Relaxed structures: Ce2N2Cl5

Hydrostatic pressure was applied to Ce2N2Cl5. The atoms and the lattice relaxed at each pressure.

Ce2N2Cl5 (Cmmm), unstable to distortion according to a learned potential, relaxed in r2SCAN (our DFT code):
{"group": "Cmmm", "cell": {"a": 8.494, "b": 14.014, "c": 4.069}, "sites": [["Ce", "4i", 0, 0.2039, 0], ["Cl", "2a", 0, 0, 0], ["Cl", "8p", 0.1942, 0.3659, 0], ["N", "4j", 0, 0.2045, 0.5]]}

Ce2N2Cl5 (Cmmm), at 1 GPa, relaxed in r2SCAN (our DFT code):
{"group": "Cmmm", "cell": {"a": 8.402, "b": 13.777, "c": 4.039}, "sites": [["Ce", "4i", 0, 0.2054, 0], ["Cl", "2a", 0, 0, 0], ["Cl", "8p", 0.1937, 0.37, 0], ["N", "4j", 0, 0.2057, 0.5]]}

Ce2N2Cl5 (Cmmm), at 1 GPa, relaxed in PBEsol (our DFT code):
{"group": "Cmmm", "cell": {"a": 8.257, "b": 13.558, "c": 4.03}, "sites": [["Ce", "4i", 0, 0.2049, 0], ["Cl", "2a", 0, 0, 0], ["Cl", "8p", 0.1924, 0.3709, 0], ["N", "4j", 0, 0.2052, 0.5]]}

Ce2N2Cl5 (Cmmm), at 1 GPa, relaxed in optB88-vdW (CP2K) (doubtful: the run may have ended in a false, metastable or unconverged electronic or spin state):
{"group": "Cmmm", "cell": {"a": 8.449, "b": 13.679, "c": 4.114}, "sites": [["Ce", "4i", 0, 0.2052, 0], ["Cl", "2a", 0, 0, 0], ["Cl", "8p", 0.1922, 0.3706, 0], ["N", "4j", 0, 0.2053, 0.5]]}

Ce2N2Cl5 (Cmmm), at 2 GPa, relaxed in r2SCAN (our DFT code):
{"group": "Cmmm", "cell": {"a": 8.319, "b": 13.605, "c": 4.011}, "sites": [["Ce", "4i", 0, 0.2065, 0], ["Cl", "2a", 0, 0, 0], ["Cl", "8p", 0.1932, 0.373, 0], ["N", "4j", 0, 0.2066, 0.5]]}

Ce2N2Cl5 (Cmmm), at 2 GPa, relaxed in PBEsol (our DFT code):
{"group": "Cmmm", "cell": {"a": 8.178, "b": 13.385, "c": 4.003}, "sites": [["Ce", "4i", 0, 0.2063, 0], ["Cl", "2a", 0, 0, 0], ["Cl", "8p", 0.1923, 0.3741, 0], ["N", "4j", 0, 0.2063, 0.5]]}

Ce2N2Cl5 (Cmmm), at 2 GPa, relaxed in optB88-vdW (CP2K) (doubtful: the run may have ended in a false, metastable or unconverged electronic or spin state):
{"group": "Cmmm", "cell": {"a": 8.369, "b": 13.532, "c": 4.075}, "sites": [["Ce", "4i", 0, 0.2064, 0], ["Cl", "2a", 0, 0, 0], ["Cl", "8p", 0.1919, 0.3735, 0], ["N", "4j", 0, 0.2053, 0.5]]}

Ce2N2Cl5 (Cmmm), at 3 GPa, relaxed in r2SCAN (our DFT code):
{"group": "Cmmm", "cell": {"a": 8.246, "b": 13.47, "c": 3.986}, "sites": [["Ce", "4i", 0, 0.2074, 0], ["Cl", "2a", 0, 0, 0], ["Cl", "8p", 0.1929, 0.3753, 0], ["N", "4j", 0, 0.2073, 0.5]]}

Ce2N2Cl5 (Cmmm), at 3 GPa, relaxed in PBEsol (our DFT code):
{"group": "Cmmm", "cell": {"a": 8.103, "b": 13.258, "c": 3.978}, "sites": [["Ce", "4i", 0, 0.2071, 0], ["Cl", "2a", 0, 0, 0], ["Cl", "8p", 0.1918, 0.3765, 0], ["N", "4j", 0, 0.207, 0.5]]}

Ce2N2Cl5 (Cmmm), at 3 GPa, relaxed in optB88-vdW (CP2K) (doubtful: the run may have ended in a false, metastable or unconverged electronic or spin state):
{"group": "Cmmm", "cell": {"a": 8.29, "b": 13.423, "c": 4.041}, "sites": [["Ce", "4i", 0, 0.2071, 0], ["Cl", "2a", 0, 0, 0], ["Cl", "8p", 0.1914, 0.3757, 0], ["N", "4j", 0, 0.2054, 0.5]]}

Ce2N2Cl5 (Cmmm), at 4 GPa, relaxed in r2SCAN (our DFT code):
{"group": "Cmmm", "cell": {"a": 8.175, "b": 13.371, "c": 3.964}, "sites": [["Ce", "4i", 0, 0.2079, 0], ["Cl", "2a", 0, 0, 0], ["Cl", "8p", 0.1921, 0.3772, 0], ["N", "4j", 0, 0.2077, 0.5]]}

Ce2N2Cl5 (Cmmm), at 4 GPa, relaxed in PBEsol (our DFT code):
{"group": "Cmmm", "cell": {"a": 8.032, "b": 13.165, "c": 3.957}, "sites": [["Ce", "4i", 0, 0.2075, 0], ["Cl", "2a", 0, 0, 0], ["Cl", "8p", 0.191, 0.3784, 0], ["N", "4j", 0, 0.2073, 0.5]]}

Ce2N2Cl5 (Cmmm), at 4 GPa, relaxed in optB88-vdW (CP2K) (doubtful: the run may have ended in a false, metastable or unconverged electronic or spin state):
{"group": "Cmmm", "cell": {"a": 8.217, "b": 13.336, "c": 4.012}, "sites": [["Ce", "4i", 0, 0.2077, 0], ["Cl", "2a", 0, 0, 0], ["Cl", "8p", 0.1907, 0.3776, 0], ["N", "4j", 0, 0.205, 0.5]]}
